Relaxed structures from a DFT study of interstitial W in Pb2ZrTiO6 (R3m)

They can include metastable forms and reference structures, such as a clean host or a free molecule. Learned potentials proposed many of the starting structures, and made any amorphous part.

A periodic cell (O36Pb12Ti6WZr6, charge +4), relaxed in r2SCAN:
61
Lattice="5.7339 -6.621 -4.7477 -2.867 8.2762 -4.7477 5.7339 6.621 4.7477" pbc="T T T"
O 4.152 2.454 -7.533
Ti 2.989 1.475 -6.325
W 1.431 4.114 -6.34
O 4.239 0.725 -5.25
O 2.729 3.316 -5.258
O 1.424 5.67 -5.295
O 7.187 5.754 -5.299
O 5.639 -1.683 -5.225
O 4.384 5.795 -5.165
Pb 3.113 -1.644 -4.93
Pb 5.878 3.396 -4.868
Zr 8.594 5.03 -3.889
Zr 5.726 0.091 -3.823
Zr 2.954 5.016 -3.785
Pb 6.27 -2.947 -3.193
O 5.757 1.821 -2.867
O 4.22 -0.908 -2.806
O 1.327 4.109 -2.772
O 6.96 4.251 -2.844
O 2.725 6.709 -2.811
O 8.441 6.755 -2.838
O 1.473 9.025 -2.805
O 4.169 9.039 -2.817
O 7.297 -0.738 -2.733
O 4.252 4.007 -2.71
O 7.121 9.205 -2.666
Pb 8.579 1.532 -2.576
Pb 2.898 1.867 -2.46
Pb 0.164 6.519 -2.479
Pb 5.856 6.572 -2.472
Ti -0.006 3.32 -1.573
Ti 2.726 -1.515 -1.524
Ti 5.719 3.33 -1.515
Ti 2.795 8.279 -1.544
Ti 8.609 -1.689 -1.449
O 7.153 2.473 -0.59
O 2.886 -0.053 -0.46
O 8.766 -0.045 -0.469
O 1.405 2.443 -0.49
O 4.345 2.367 -0.515
O 5.623 4.935 -0.503
O 1.381 7.403 -0.545
O 4.187 7.387 -0.465
O 7.166 7.415 -0.539
O 4.332 12.366 -0.507
O 10.085 2.441 -0.413
O 2.72 9.867 -0.439
Pb 5.586 0.064 -0.125
Pb 3.075 5.155 -0.143
Pb 5.176 9.625 0.069
Zr 8.412 1.575 0.68
Zr 5.821 6.588 0.847
Zr 2.857 1.619 0.911
O 4.286 5.707 1.931
O 8.733 3.247 2.039
O 2.942 3.38 1.966
O 7.212 5.631 1.959
O 5.697 8.272 2.049
O 4.255 10.715 2.065
Pb 5.589 3.429 2.234
Pb 5.674 6.866 4.441

A periodic cell (O36Pb12Ti6WZr6, charge +4, atomic moments summing to 1.8 μB), relaxed in r2SCAN:
61
Lattice="5.7339 -6.621 -4.7477 -2.867 8.2762 -4.7477 5.7339 6.621 4.7477" pbc="T T T"
O 4.172 2.428 -7.54
Ti 2.979 1.465 -6.326
W 1.424 4.091 -6.347
O 4.259 0.716 -5.268
O 2.708 3.295 -5.257
O 7.149 5.688 -5.32
O 5.645 -1.735 -5.171
O 1.392 5.742 -5.238
O 4.373 5.759 -5.185
Pb 3.062 -1.606 -4.875
Pb 5.811 3.449 -4.837
Zr 8.582 5.023 -3.892
Zr 5.739 0.111 -3.836
Zr 2.927 5.046 -3.803
Pb 6.241 -2.94 -3.146
O 4.199 -0.88 -2.811
O 7.228 -0.855 -2.779
O 5.711 1.792 -2.82
O 4.272 3.997 -2.787
O 6.985 4.199 -2.842
O 2.77 6.718 -2.794
O 8.48 6.742 -2.845
O 1.47 9.026 -2.783
O 4.161 9.038 -2.829
O 7.137 9.108 -2.76
O 1.355 4.106 -2.726
Pb 8.664 1.623 -2.511
Pb 2.951 1.882 -2.477
Pb 0.171 6.567 -2.484
Pb 5.819 6.643 -2.432
Ti 0.016 3.327 -1.559
Ti 8.605 -1.694 -1.462
Ti 2.787 -1.514 -1.481
Ti 5.735 3.345 -1.513
Ti 2.811 8.294 -1.531
O 8.643 -0.051 -0.519
O 2.851 -0.033 -0.453
O 4.295 2.407 -0.529
O 10.018 2.407 -0.516
O 7.115 2.492 -0.537
O 5.597 4.959 -0.523
O 1.41 7.386 -0.542
O 4.26 7.449 -0.471
O 7.199 7.361 -0.534
O 4.286 12.377 -0.544
O 1.339 2.424 -0.446
O 2.834 9.858 -0.419
Pb -0.007 0.241 -0.172
Pb 5.625 0.058 -0.136
Pb 3.07 5.143 -0.145
Pb 5.215 9.654 0.065
Zr 8.434 1.552 0.686
Zr 2.887 1.636 0.909
Zr 5.831 6.578 0.875
O 2.823 3.407 1.912
O 7.231 5.587 1.936
O 4.267 5.697 1.92
O 8.743 3.237 2.028
O 5.668 8.319 1.962
O 4.293 10.698 1.991
Pb 5.701 3.462 2.269

A periodic cell (O36Pb12Ti6WZr6, charge +2, atomic moments summing to 1.8 μB), relaxed in r2SCAN:
61
Lattice="5.7339 -6.621 -4.7477 -2.867 8.2762 -4.7477 5.7339 6.621 4.7477" pbc="T T T"
O 4.224 2.443 -7.568
O 1.489 2.658 -7.504
W 1.373 4.218 -6.39
Ti 2.976 1.58 -6.282
O 4.227 0.783 -5.254
O 2.782 3.295 -5.255
O 1.492 5.803 -5.291
O 7.217 5.776 -5.32
O 5.643 -1.657 -5.221
O 4.401 5.843 -5.208
Pb 3.169 -1.727 -4.956
Pb 5.844 3.374 -4.862
Zr 5.775 0.072 -3.875
Zr 8.581 5.029 -3.853
Zr 2.939 4.933 -3.841
Pb 6.297 -2.98 -3.159
O 4.215 -0.823 -2.852
O 5.608 1.819 -2.9
O 7.03 4.149 -2.851
O 2.727 6.717 -2.881
O 8.451 6.795 -2.868
O 1.589 9.121 -2.874
O 4.359 4.131 -2.771
O 4.266 8.969 -2.842
O 7.272 -0.717 -2.723
O 1.336 4.183 -2.746
Pb 8.736 1.439 -2.572
Pb 3.041 1.598 -2.511
Pb 0.134 6.403 -2.536
Pb 5.79 6.659 -2.476
Ti 2.77 -1.636 -1.563
Ti 0.041 3.255 -1.587
Ti 2.799 8.233 -1.578
Ti 8.656 -1.671 -1.474
Ti 5.755 3.313 -1.541
O 7.078 2.387 -0.588
O 4.259 2.507 -0.579
O 1.371 7.482 -0.578
O 7.109 7.48 -0.585
O 2.797 9.926 -0.552
O 2.909 0.013 -0.528
O 8.799 -0.014 -0.511
O 9.993 2.566 -0.512
O 5.659 4.93 -0.497
O 4.196 7.371 -0.545
O 4.32 12.447 -0.472
O 1.344 2.465 -0.442
Pb 0.101 0.056 -0.185
Pb 3.159 4.991 -0.192
Pb 5.695 -0.095 -0.15
Pb 5.213 9.632 -0.008
Zr 8.469 1.625 0.691
Zr 2.915 1.591 0.847
Zr 5.858 6.567 0.839
O 2.994 3.406 1.921
O 8.565 3.396 1.88
O 4.225 5.806 1.873
O 7.207 5.788 2.021
O 5.679 8.316 2.017
O 4.332 10.806 2.004
Pb 5.637 3.257 2.266

A periodic cell (O36Pb12Ti6WZr6, charge +2, atomic moments summing to 3.6 μB), relaxed in r2SCAN:
61
Lattice="5.7339 -6.621 -4.7477 -2.867 8.2762 -4.7477 5.7339 6.621 4.7477" pbc="T T T"
O 4.254 2.385 -7.585
Ti 2.912 1.568 -6.274
W 1.427 4.134 -6.346
O 4.255 0.713 -5.295
O 7.145 5.704 -5.313
O 5.619 -1.715 -5.173
O 2.907 3.247 -5.199
O 4.359 5.839 -5.213
O 1.398 5.857 -5.188
Pb 3.087 -1.615 -4.877
Pb 5.698 3.483 -4.847
Zr 5.769 0.091 -3.888
Zr 8.549 5.015 -3.86
Zr 2.86 4.949 -3.836
Pb 6.266 -2.984 -3.139
O 4.18 -0.798 -2.84
O 7.217 -0.838 -2.784
O 5.582 1.779 -2.841
O 4.382 4.131 -2.83
O 7.065 4.068 -2.834
O 2.86 6.707 -2.823
O 8.559 6.725 -2.839
O 4.259 8.977 -2.847
O 1.556 9.066 -2.833
O 7.223 9.086 -2.813
O 1.361 4.151 -2.676
Pb 3.061 1.647 -2.521
Pb 8.676 1.639 -2.476
Pb 0.026 6.521 -2.502
Pb 5.694 6.709 -2.458
Ti 0.034 3.291 -1.566
Ti 2.79 8.255 -1.561
Ti 8.636 -1.651 -1.49
Ti 2.805 -1.594 -1.515
Ti 5.748 3.331 -1.522
O 4.214 2.547 -0.575
O 9.949 2.491 -0.572
O 1.403 7.432 -0.571
O 2.818 0.032 -0.548
O 8.623 -0.01 -0.55
O 7.075 2.423 -0.544
O 5.629 4.956 -0.521
O 4.277 7.444 -0.51
O 7.17 7.415 -0.542
O 2.905 9.906 -0.53
O 4.266 12.451 -0.527
O 1.282 2.451 -0.395
Pb 3.127 5 -0.192
Pb 5.82 -0.142 -0.135
Pb 0.11 0.117 -0.091
Pb 5.231 9.655 0.002
Zr 8.51 1.634 0.744
Zr 2.943 1.601 0.861
Zr 5.815 6.577 0.875
O 2.841 3.396 1.897
O 4.241 5.714 1.902
O 4.343 10.755 1.946
O 8.596 3.376 1.951
O 7.214 5.699 1.958
O 5.647 8.347 1.956
Pb 5.75 3.365 2.31

A periodic cell (O36Pb12Ti6WZr6, atomic moments summing to 1.8 μB), relaxed in r2SCAN:
61
Lattice="5.7339 -6.621 -4.7477 -2.867 8.2762 -4.7477 5.7339 6.621 4.7477" pbc="T T T"
O 4.314 2.327 -7.574
Ti 2.808 1.644 -6.288
W 1.431 4.139 -6.331
O 4.243 0.698 -5.289
O 7.146 5.734 -5.257
O 5.618 -1.683 -5.207
O 2.986 3.256 -5.182
O 4.353 5.899 -5.237
O 1.401 5.898 -5.134
Pb 3.096 -1.587 -4.934
Pb 5.648 3.476 -4.837
Zr 5.763 0.1 -3.902
Zr 2.78 4.919 -3.858
Zr 8.555 4.99 -3.86
Pb 6.255 -2.938 -3.13
O 5.529 1.81 -2.882
O 4.471 4.269 -2.861
O 1.576 9.036 -2.909
O 4.22 -0.818 -2.83
O 7.31 -0.669 -2.777
O 7.139 3.992 -2.804
O 2.927 6.701 -2.847
O 8.627 6.666 -2.796
O 4.288 8.959 -2.836
O 7.274 9.062 -2.839
O 1.436 4.048 -2.64
Pb 2.999 1.551 -2.519
Pb 8.656 1.647 -2.467
Pb 5.513 6.596 -2.53
Pb -0.188 6.652 -2.504
Ti 0.021 3.295 -1.568
Ti 2.762 8.248 -1.583
Ti 2.853 -1.694 -1.539
Ti 8.644 -1.618 -1.471
Ti 5.748 3.31 -1.508
O 2.794 0.062 -0.579
O 4.188 2.566 -0.606
O 9.901 2.582 -0.554
O 1.368 7.476 -0.59
O 2.871 9.912 -0.597
O 8.714 0.007 -0.53
O 7.038 2.351 -0.541
O 5.678 4.923 -0.5
O 4.199 7.319 -0.526
O 7.152 7.469 -0.5
O 4.246 12.478 -0.526
O 1.246 2.445 -0.333
Pb 0.196 0.058 -0.17
Pb 3.076 5.041 -0.168
Pb 5.818 -0.117 -0.119
Pb 5.242 9.592 -0.026
Zr 2.929 1.626 0.842
Zr 8.575 1.641 0.798
Zr 5.82 6.575 0.871
O 4.286 5.657 1.908
O 7.237 5.742 1.945
O 4.399 10.768 1.928
O 2.921 3.357 1.967
O 8.557 3.4 1.952
O 5.676 8.275 2.083
Pb 5.693 3.379 2.301

A periodic cell (O36Pb12Ti6WZr6, charge -2), relaxed in r2SCAN:
61
Lattice="5.7339 -6.621 -4.7477 -2.867 8.2762 -4.7477 5.7339 6.621 4.7477" pbc="T T T"
O 4.34 2.286 -7.593
W 1.477 4.157 -6.357
Ti 2.768 1.71 -6.297
O 4.272 0.71 -5.291
O 3.073 3.246 -5.159
O 7.155 5.75 -5.246
O 4.377 5.891 -5.215
O 5.579 -1.732 -5.116
O 1.438 5.972 -5.128
Pb 3.033 -1.485 -4.934
Pb 2.986 8.093 -4.877
Pb 5.625 3.505 -4.85
Zr 5.765 0.099 -3.92
Zr 2.719 4.877 -3.879
Zr 8.586 5.002 -3.861
Pb 6.244 -2.971 -3.076
O 5.549 1.812 -2.893
O 4.483 4.269 -2.876
O 2.975 6.674 -2.868
O 1.508 8.933 -2.914
O 4.212 8.964 -2.869
O 7.287 9.028 -2.896
O 4.161 -0.726 -2.836
O 7.289 -0.694 -2.771
O 7.153 3.986 -2.804
O 8.624 6.628 -2.751
Pb 5.462 6.544 -2.564
Pb 3.009 1.527 -2.533
Pb 8.654 1.714 -2.453
O 1.46 4.077 -2.528
Pb -0.221 6.77 -2.538
Ti 2.888 -1.73 -1.551
Ti 2.772 8.27 -1.6
Ti 8.659 -1.607 -1.462
Ti -0.003 3.321 -1.548
Ti 5.758 3.316 -1.513
O 2.743 0.063 -0.59
O 4.199 2.541 -0.616
O 9.918 2.489 -0.581
O 1.399 7.39 -0.601
O 2.83 9.88 -0.61
O 8.654 -0.006 -0.508
O 7.063 2.384 -0.549
O 5.666 4.913 -0.497
O 4.197 7.283 -0.546
O 4.222 12.429 -0.518
O 7.202 7.387 -0.441
O 1.232 2.426 -0.278
Pb 0.193 0.162 -0.214
Pb 3.017 5.104 -0.177
Pb 5.343 9.643 -0.099
Zr 2.951 1.647 0.82
Zr 8.584 1.653 0.848
Zr 5.799 6.62 0.863
O 8.575 3.448 1.891
O 4.257 5.671 1.912
O 2.926 3.327 1.997
O 7.158 5.667 1.952
O 4.404 10.736 1.952
O 5.749 8.271 2.103
Pb 5.756 3.469 2.307

A periodic cell (O36Pb12Ti6WZr6, charge +6), relaxed in r2SCAN:
61
Lattice="5.7339 -6.621 -4.7477 -2.867 8.2762 -4.7477 5.7339 6.621 4.7477" pbc="T T T"
O 4.207 2.398 -7.586
Ti 3.06 1.662 -6.307
O 5.87 -1.542 -5.294
O 2.87 3.357 -5.33
O 7.274 6.063 -5.297
O 4.275 0.879 -5.165
O 1.405 5.87 -5.167
O 4.397 5.956 -5.185
O -1.309 5.88 -5.111
O 4.451 -3.888 -4.956
Pb 5.745 3.163 -4.847
Pb -0.012 3.814 -4.317
Zr 2.92 5.018 -3.973
Zr 8.571 5.017 -3.999
Zr 5.6 -0.102 -3.802
O 7.134 8.77 -2.995
O 4.394 8.861 -3.001
Pb 8.495 1.452 -2.904
O 7.045 4.162 -2.933
O 1.598 9.135 -2.891
O 4.231 -1.166 -2.793
O 7.262 -0.822 -2.846
O 5.743 1.723 -2.769
O 4.381 4.12 -2.837
O 1.424 4.169 -2.755
Pb 5.76 6.136 -2.803
O 2.823 6.723 -2.75
O 0.074 1.794 -2.681
O 8.545 6.569 -2.552
Pb 5.525 -3.331 -2.506
Pb 2.735 1.821 -2.518
Pb 0.017 6.603 -2.429
O 5.856 10.784 -2.313
W 5.775 8.938 -1.734
Ti 8.545 -1.636 -1.608
Ti 2.71 8.288 -1.577
Ti 2.815 -1.466 -1.456
Ti 5.634 3.268 -1.533
Ti 0.036 3.328 -1.358
O 8.742 0.157 -0.764
O 4.496 7.884 -0.669
O 2.961 0.117 -0.575
Pb 8.455 5.043 -0.571
O 5.838 5.127 -0.648
O 6.973 7.872 -0.639
O 2.844 10.043 -0.642
O 1.529 2.641 -0.462
O 4.314 2.6 -0.464
O 7.163 2.744 -0.52
O 1.496 7.57 -0.404
Pb 5.572 -0.11 -0.177
Pb 2.806 4.946 -0.221
Zr 8.563 1.753 0.392
Zr 5.787 6.645 0.826
Zr 2.822 1.705 0.9
O 4.204 5.923 1.752
O 3.026 3.441 1.98
O 7.233 5.739 1.963
O 4.367 10.838 2.051
Pb 5.592 3.299 2.175
Pb 5.593 6.546 4.332

A periodic cell (O36Pb12Ti6WZr6, charge -1, atomic moments summing to 0.9 μB), relaxed in r2SCAN:
61
Lattice="5.7339 -6.621 -4.7477 -2.867 8.2762 -4.7477 5.7339 6.621 4.7477" pbc="T T T"
O 4.348 2.285 -7.584
W 1.447 4.154 -6.357
Ti 2.829 1.627 -6.294
O 4.265 0.69 -5.286
O 7.148 5.731 -5.252
O 5.612 -1.684 -5.191
O 3.027 3.216 -5.212
O 1.372 5.943 -5.167
O 4.363 5.926 -5.211
Pb 3.084 -1.574 -4.919
Pb 5.63 3.48 -4.835
Zr 5.777 0.098 -3.899
Zr 2.717 4.888 -3.918
Zr 8.574 4.971 -3.87
Pb 6.236 -2.938 -3.102
O 5.534 1.813 -2.88
O 4.454 4.264 -2.891
O 2.889 6.669 -2.863
O 4.257 8.909 -2.886
O 1.567 9.026 -2.917
O 4.205 -0.773 -2.837
O 7.316 -0.655 -2.755
O 7.141 3.988 -2.805
O 8.646 6.622 -2.778
O 7.32 9.023 -2.828
O 1.453 4.028 -2.597
Pb 5.464 6.545 -2.57
Pb 3.001 1.57 -2.533
Pb -0.182 6.659 -2.506
Pb 8.668 1.67 -2.422
Ti 2.848 -1.657 -1.556
Ti 0.013 3.293 -1.555
Ti 2.765 8.239 -1.596
Ti 8.648 -1.595 -1.458
Ti 5.761 3.307 -1.503
O 2.768 0.096 -0.599
O 4.179 2.581 -0.609
O 4.183 7.286 -0.553
O 1.366 7.471 -0.596
O 2.891 9.897 -0.616
O 8.746 0.021 -0.514
O 7.044 2.37 -0.519
O 9.89 2.59 -0.541
O 5.671 4.924 -0.509
O 7.167 7.456 -0.478
O 4.225 12.482 -0.528
O 1.227 2.45 -0.285
Pb 0.198 0.074 -0.173
Pb 3.063 5.033 -0.184
Pb 5.84 -0.118 -0.108
Pb 5.297 9.594 -0.068
Zr 2.931 1.639 0.845
Zr 8.609 1.656 0.886
Zr 5.801 6.609 0.854
O 8.548 3.47 1.944
O 4.281 5.642 1.901
O 7.2 5.748 1.937
O 4.415 10.742 1.917
O 2.893 3.351 1.988
O 5.683 8.257 2.13
Pb 5.709 3.421 2.309

A periodic cell (O36Pb12Ti6WZr6, charge +1, atomic moments summing to 0.9 μB), relaxed in r2SCAN:
61
Lattice="5.7339 -6.621 -4.7477 -2.867 8.2762 -4.7477 5.7339 6.621 4.7477" pbc="T T T"
O 4.246 2.403 -7.581
O 1.517 2.628 -7.491
W 1.328 4.263 -6.41
Ti 2.938 1.602 -6.283
O 2.815 3.313 -5.282
O 7.179 5.751 -5.292
O 5.65 -1.637 -5.238
O 4.204 0.794 -5.245
O 1.455 5.839 -5.212
O 4.364 5.888 -5.235
Pb 3.152 -1.714 -4.97
Pb 5.789 3.403 -4.829
Zr 5.773 0.086 -3.905
Zr 2.901 4.911 -3.876
Zr 8.58 5.007 -3.859
Pb 6.292 -2.959 -3.151
O 4.238 -0.847 -2.863
O 5.584 1.814 -2.893
O 2.738 6.713 -2.867
O 1.615 9.152 -2.878
O 7.282 -0.695 -2.754
O 7.078 4.087 -2.842
O 4.415 4.202 -2.815
O 8.458 6.763 -2.85
O 4.285 8.947 -2.846
O 1.354 4.173 -2.729
Pb 0.114 6.388 -2.56
Pb 2.997 1.484 -2.512
Pb 8.688 1.497 -2.503
Pb 5.758 6.62 -2.474
Ti 2.823 -1.716 -1.578
Ti 0.047 3.242 -1.58
Ti 2.798 8.216 -1.589
Ti 8.661 -1.641 -1.475
Ti 5.749 3.281 -1.523
O 7.076 2.34 -0.605
O 4.249 2.57 -0.564
O 4.194 7.351 -0.553
O 1.359 7.516 -0.587
O 7.097 7.502 -0.572
O 2.859 9.936 -0.567
O 8.802 0.005 -0.535
O 2.938 0.05 -0.545
O 9.964 2.625 -0.513
O 5.703 4.934 -0.502
O 4.279 12.529 -0.458
O 1.338 2.481 -0.422
Pb 0.177 -0.053 -0.197
Pb 3.161 4.963 -0.196
Pb 5.739 -0.11 -0.141
Pb 5.226 9.592 -0.021
Zr 2.908 1.579 0.846
Zr 8.529 1.644 0.766
Zr 5.849 6.555 0.855
O 8.443 3.436 1.847
O 2.977 3.399 1.927
O 4.253 5.753 1.884
O 7.251 5.878 2.016
O 5.674 8.313 2.047
O 4.364 10.806 1.969
Pb 5.61 3.222 2.258

A periodic cell (O36Pb12Ti6WZr6, charge +1, atomic moments summing to 2.7 μB), relaxed in r2SCAN:
61
Lattice="5.7339 -6.621 -4.7477 -2.867 8.2762 -4.7477 5.7339 6.621 4.7477" pbc="T T T"
O 4.256 2.385 -7.573
W 1.374 4.21 -6.373
Ti 2.936 1.589 -6.289
O 2.844 3.305 -5.259
O 7.171 5.74 -5.294
O 5.636 -1.636 -5.237
O 4.188 0.779 -5.236
O 1.422 5.863 -5.151
O 4.362 5.905 -5.228
Pb 3.154 -1.704 -4.947
Pb 5.778 3.409 -4.832
Zr 5.784 0.083 -3.91
Zr 8.589 4.996 -3.869
Zr 2.902 4.936 -3.847
Pb 6.259 -2.941 -3.142
O 5.558 1.808 -2.888
O 7.091 4.056 -2.856
O 2.731 6.718 -2.86
O 4.285 8.928 -2.858
O 1.611 9.156 -2.883
O 4.246 -0.837 -2.846
O 4.422 4.192 -2.828
O 8.466 6.743 -2.839
O 7.223 9.169 -2.822
O 7.298 -0.659 -2.744
O 1.379 4.163 -2.693
Pb 8.719 1.495 -2.571
Pb 0.105 6.38 -2.581
Pb 3.03 1.543 -2.529
Pb 5.768 6.689 -2.479
Ti 0.038 3.24 -1.573
Ti 2.801 8.232 -1.586
Ti 2.811 -1.655 -1.542
Ti 8.652 -1.658 -1.486
Ti 5.752 3.305 -1.528
O 2.938 0.058 -0.559
O 7.062 2.358 -0.581
O 4.228 2.579 -0.58
O 4.197 7.351 -0.551
O 1.366 7.533 -0.571
O 7.094 7.498 -0.569
O 2.873 9.947 -0.589
O 8.817 0.002 -0.549
O 9.95 2.611 -0.537
O 5.696 4.936 -0.511
O 4.273 12.536 -0.47
O 1.311 2.469 -0.393
Pb 5.696 -0.142 -0.171
Pb 3.137 4.968 -0.195
Pb 0.092 0.017 -0.133
Pb 5.26 9.597 -0.034
Zr 8.501 1.604 0.709
Zr 2.904 1.596 0.85
Zr 5.854 6.554 0.852
O 2.972 3.398 1.933
O 8.524 3.375 1.9
O 4.258 5.754 1.875
O 7.273 5.819 1.978
O 4.385 10.82 1.96
O 5.694 8.302 2.052
Pb 5.626 3.24 2.259

A periodic cell (O36Pb12Ti6WZr6, charge +3, atomic moments summing to 0.9 μB), relaxed in r2SCAN:
61
Lattice="5.7339 -6.621 -4.7477 -2.867 8.2762 -4.7477 5.7339 6.621 4.7477" pbc="T T T"
O 4.212 2.428 -7.57
W 1.434 4.141 -6.38
Ti 2.999 1.532 -6.278
O 4.238 0.746 -5.252
O 1.434 5.696 -5.335
O 7.218 5.785 -5.321
O 5.658 -1.653 -5.232
O 2.82 3.285 -5.249
O 4.388 5.86 -5.197
Pb 3.195 -1.736 -4.958
Pb 5.865 3.358 -4.886
Zr 5.774 0.07 -3.856
Zr 8.591 5.021 -3.866
Zr 2.95 4.968 -3.827
Pb 6.284 -2.958 -3.168
O 5.597 1.826 -2.901
O 7.01 4.171 -2.86
O 2.699 6.729 -2.883
O 8.433 6.795 -2.874
O 4.251 8.972 -2.867
O 1.575 9.133 -2.864
O 4.225 -0.859 -2.837
O 4.321 4.109 -2.755
O 1.344 4.161 -2.759
O 7.287 -0.698 -2.71
O 7.186 9.261 -2.745
Pb 8.749 1.416 -2.621
Pb 3.051 1.735 -2.528
Pb 0.13 6.402 -2.526
Pb 5.816 6.659 -2.498
Ti 2.73 -1.528 -1.568
Ti 0.047 3.253 -1.584
Ti 5.753 3.333 -1.553
Ti 2.8 8.241 -1.573
Ti 8.651 -1.674 -1.469
O 7.072 2.417 -0.583
O 4.26 2.5 -0.574
O 1.376 7.5 -0.558
O 7.126 7.472 -0.583
O 2.93 -0.015 -0.515
O 8.818 -0.016 -0.495
O 1.36 2.458 -0.454
O 10.013 2.558 -0.493
O 5.641 4.944 -0.516
O 4.203 7.4 -0.529
O 2.794 9.936 -0.55
O 4.329 12.472 -0.475
Pb 3.147 4.993 -0.185
Pb 5.691 -0.042 -0.139
Pb 5.221 9.646 0.003
Zr 8.441 1.633 0.649
Zr 5.846 6.576 0.815
Zr 2.897 1.607 0.867
O 2.982 3.409 1.927
O 4.234 5.811 1.874
O 8.627 3.313 1.975
O 7.217 5.719 1.976
O 5.682 8.308 2.007
O 4.325 10.809 2.021
Pb 5.639 3.254 2.26
Pb 5.767 6.683 4.568

A periodic cell (O36Pb12Ti6WZr6, charge +3, atomic moments summing to 2.7 μB), relaxed in r2SCAN:
61
Lattice="5.7339 -6.621 -4.7477 -2.867 8.2762 -4.7477 5.7339 6.621 4.7477" pbc="T T T"
O 4.226 2.403 -7.577
W 1.429 4.118 -6.393
Ti 2.997 1.53 -6.278
O 4.253 0.739 -5.26
O 2.826 3.279 -5.255
O 7.168 5.707 -5.338
O 1.401 5.759 -5.263
O 5.658 -1.696 -5.199
O 4.379 5.838 -5.197
Pb 3.139 -1.687 -4.888
Pb 5.806 3.434 -4.869
Zr 5.777 0.091 -3.87
Zr 8.587 5.023 -3.872
Zr 2.93 4.993 -3.841
Pb 6.253 -2.957 -3.154
O 4.213 -0.871 -2.852
O 7.022 4.134 -2.865
O 8.471 6.769 -2.858
O 4.237 8.965 -2.888
O 7.221 -0.816 -2.756
O 5.596 1.782 -2.832
O 4.325 4.057 -2.829
O 2.732 6.726 -2.846
O 1.566 9.143 -2.819
O 7.174 9.147 -2.827
O 1.365 4.142 -2.727
Pb 8.776 1.432 -2.614
Pb 3.061 1.799 -2.535
Pb 0.152 6.43 -2.528
Pb 5.818 6.754 -2.48
Ti 0.031 3.272 -1.568
Ti 5.775 3.345 -1.552
Ti 2.82 8.261 -1.553
Ti 8.641 -1.689 -1.488
Ti 2.795 -1.517 -1.521
O 8.711 -0.022 -0.561
O 9.978 2.514 -0.568
O 4.21 2.557 -0.57
O 7.161 7.434 -0.57
O 2.92 0 -0.504
O 7.042 2.458 -0.524
O 5.62 4.973 -0.545
O 1.41 7.493 -0.538
O 4.268 7.483 -0.508
O 2.908 9.936 -0.53
O 4.289 12.475 -0.519
O 1.308 2.441 -0.427
Pb 3.16 4.963 -0.203
Pb 5.723 -0.068 -0.142
Pb 0.051 0.125 -0.099
Pb 5.272 9.676 0.014
Zr 8.461 1.61 0.644
Zr 5.863 6.563 0.832
Zr 2.929 1.616 0.876
O 2.849 3.43 1.883
O 7.245 5.677 1.947
O 4.221 5.797 1.863
O 5.635 8.342 1.934
O 8.628 3.292 1.952
O 4.357 10.793 1.954
Pb 5.78 3.305 2.3

A periodic cell (O36Pb12Ti6WZr6, charge +5, atomic moments summing to 0.9 μB), relaxed in r2SCAN:
61
Lattice="5.7339 -6.621 -4.7477 -2.867 8.2762 -4.7477 5.7339 6.621 4.7477" pbc="T T T"
O 4.25 2.391 -7.581
Ti 3.091 1.652 -6.34
O 5.899 -1.527 -5.309
O 2.868 3.365 -5.348
O 4.36 5.971 -5.175
O 7.19 6.034 -5.164
O 4.307 0.911 -5.148
O 1.372 5.91 -5.149
O 4.501 -3.942 -4.929
Pb 5.712 3.191 -4.878
Pb -0.047 4.074 -4.497
Zr 2.914 5.003 -3.962
Zr 8.563 5.038 -3.954
Zr 5.612 -0.091 -3.8
O 7.181 8.712 -2.977
O 7.309 -0.849 -2.892
Pb 8.327 1.618 -2.851
O 7.064 4.113 -2.939
Pb 5.729 6.166 -2.925
O 4.37 8.906 -2.937
O 1.579 9.09 -2.89
O 4.263 -1.175 -2.802
O 5.837 1.702 -2.752
O 1.439 4.127 -2.752
O 4.373 4.078 -2.834
O 2.808 6.693 -2.731
Pb 5.485 -3.366 -2.563
O 0.112 1.697 -2.584
Pb 2.609 1.847 -2.602
O 8.583 6.54 -2.499
Pb 0.115 6.667 -2.419
O 5.936 10.746 -2.325
W 5.834 8.818 -1.667
Ti 8.533 -1.638 -1.634
Ti 2.743 8.353 -1.57
Ti 2.806 -1.392 -1.513
Ti -0.045 3.313 -1.467
Ti 5.632 3.308 -1.51
O 8.71 0.14 -0.748
O 2.96 0.166 -0.619
O 7.232 2.737 -0.581
O 5.862 5.1 -0.644
Pb 8.459 5.05 -0.564
O 4.497 7.824 -0.613
O 7.042 7.819 -0.562
O 2.834 10.037 -0.615
O 1.565 2.71 -0.462
O 4.404 2.612 -0.373
O 1.491 7.585 -0.432
O 4.338 12.599 -0.449
Pb 2.647 4.947 -0.332
Pb 5.605 -0.102 -0.144
Zr 8.567 1.743 0.444
Zr 5.721 6.625 0.822
Zr 2.818 1.742 0.856
O 4.348 5.742 1.925
O 7.299 5.776 1.867
O 3.026 3.367 2.078
Pb 5.532 3.354 2.132
O 4.289 10.723 2.137
Pb 5.527 6.557 4.233
